Relaxed structures: KNaI2

Biaxial strain was applied to KNaI2 in the (0001) plane. Positive strain is tensile. Indices refer to the conventional cell of the ordered crystal (R-3m). On the cubic axes of the simpler crystal in which Na and K aren't told apart, (0001) is of the type {111}. The atoms and the rest of the lattice relaxed, so that the only stress is the imposed one.

KNaI2 (R-3m), relaxed in RPBE (VASP):
{"group": "R-3m", "cell": {"a": 4.977, "c": 24.634}, "sites": [["I", "6c", 0, 0, 0.258], ["K", "3b", 0, 0, 0.5], ["Na", "3a", 0, 0, 0]]}

KNaI2 (R-3m), relaxed in r2SCAN (VASP):
{"group": "R-3m", "cell": {"a": 4.758, "c": 23.758}, "sites": [["I", "6c", 0, 0, 0.2582], ["K", "3b", 0, 0, 0.5], ["Na", "3a", 0, 0, 0]]}

KNaI2 (R-3m), -3% biaxial strain in the (0001) plane, relaxed in PBEsol (GPAW):
{"group": "R-3m", "cell": {"a": 4.572, "c": 24.096}, "sites": [["I", "6c", 0, 0, 0.2581], ["K", "3b", 0, 0, 0.5], ["Na", "3a", 0, 0, 0]]}

KNaI2 (R-3m), -3% biaxial strain in the (0001) plane, relaxed in RPBE (VASP):
{"group": "R-3m", "cell": {"a": 4.828, "c": 25.186}, "sites": [["I", "6c", 0, 0, 0.2581], ["K", "3b", 0, 0, 0.5], ["Na", "3a", 0, 0, 0]]}

KNaI2 (R-3m), -3% biaxial strain in the (0001) plane, relaxed in r2SCAN (VASP):
{"group": "R-3m", "cell": {"a": 4.615, "c": 24.361}, "sites": [["I", "6c", 0, 0, 0.2583], ["K", "3b", 0, 0, 0.5], ["Na", "3a", 0, 0, 0]]}

KNaI2 (R-3m), -1.5% biaxial strain in the (0001) plane, relaxed in PBEsol (GPAW):
{"group": "R-3m", "cell": {"a": 4.643, "c": 23.749}, "sites": [["I", "6c", 0, 0, 0.2581], ["K", "3b", 0, 0, 0.5], ["Na", "3a", 0, 0, 0]]}

KNaI2 (R-3m), -1.5% biaxial strain in the (0001) plane, relaxed in RPBE (VASP):
{"group": "R-3m", "cell": {"a": 4.903, "c": 24.91}, "sites": [["I", "6c", 0, 0, 0.2581], ["K", "3b", 0, 0, 0.5], ["Na", "3a", 0, 0, 0]]}

KNaI2 (R-3m), -1.5% biaxial strain in the (0001) plane, relaxed in r2SCAN (VASP):
{"group": "R-3m", "cell": {"a": 4.686, "c": 24.072}, "sites": [["I", "6c", 0, 0, 0.2583], ["K", "3b", 0, 0, 0.5], ["Na", "3a", 0, 0, 0]]}

KNaI2 (R-3m), +1.5% biaxial strain in the (0001) plane, relaxed in PBEsol (GPAW):
{"group": "R-3m", "cell": {"a": 4.784, "c": 23.038}, "sites": [["I", "6c", 0, 0, 0.2581], ["K", "3b", 0, 0, 0.5], ["Na", "3a", 0, 0, 0]]}

KNaI2 (R-3m), +1.5% biaxial strain in the (0001) plane, relaxed in RPBE (VASP):
{"group": "R-3m", "cell": {"a": 5.052, "c": 24.358}, "sites": [["I", "6c", 0, 0, 0.258], ["K", "3b", 0, 0, 0.5], ["Na", "3a", 0, 0, 0]]}

KNaI2 (R-3m), +1.5% biaxial strain in the (0001) plane, relaxed in r2SCAN (VASP):
{"group": "R-3m", "cell": {"a": 4.829, "c": 23.376}, "sites": [["I", "6c", 0, 0, 0.2581], ["K", "3b", 0, 0, 0.5], ["Na", "3a", 0, 0, 0]]}

KNaI2 (R-3m), +3% biaxial strain in the (0001) plane, relaxed in PBEsol (GPAW):
{"group": "R-3m", "cell": {"a": 4.855, "c": 22.672}, "sites": [["I", "6c", 0, 0, 0.258], ["K", "3b", 0, 0, 0.5], ["Na", "3a", 0, 0, 0]]}

KNaI2 (R-3m), +3% biaxial strain in the (0001) plane, relaxed in RPBE (VASP):
{"group": "R-3m", "cell": {"a": 5.127, "c": 24.073}, "sites": [["I", "6c", 0, 0, 0.2579], ["K", "3b", 0, 0, 0.5], ["Na", "3a", 0, 0, 0]]}

KNaI2 (R-3m), +3% biaxial strain in the (0001) plane, relaxed in r2SCAN (VASP):
{"group": "R-3m", "cell": {"a": 4.901, "c": 23.056}, "sites": [["I", "6c", 0, 0, 0.258], ["K", "3b", 0, 0, 0.5], ["Na", "3a", 0, 0, 0]]}

KNaI2 (R-3m), +3% biaxial strain in the (0001) plane, other dimensions held, relaxed in PBEsol (GPAW):
{"group": "R-3m", "cell": {"a": 4.855, "c": 23.397}, "sites": [["I", "6c", 0, 0, 0.258], ["K", "3b", 0, 0, 0.5], ["Na", "3a", 0, 0, 0]]}

KNaI2 (R-3m), +3% biaxial strain in the (0001) plane, other dimensions held, relaxed in RPBE (VASP):
{"group": "R-3m", "cell": {"a": 5.127, "c": 24.634}, "sites": [["I", "6c", 0, 0, 0.2578], ["K", "3b", 0, 0, 0.5], ["Na", "3a", 0, 0, 0]]}

KNaI2 (R-3m), +3% biaxial strain in the (0001) plane, other dimensions held, relaxed in r2SCAN (VASP):
{"group": "R-3m", "cell": {"a": 4.901, "c": 23.761}, "sites": [["I", "6c", 0, 0, 0.258], ["K", "3b", 0, 0, 0.5], ["Na", "3a", 0, 0, 0]]}
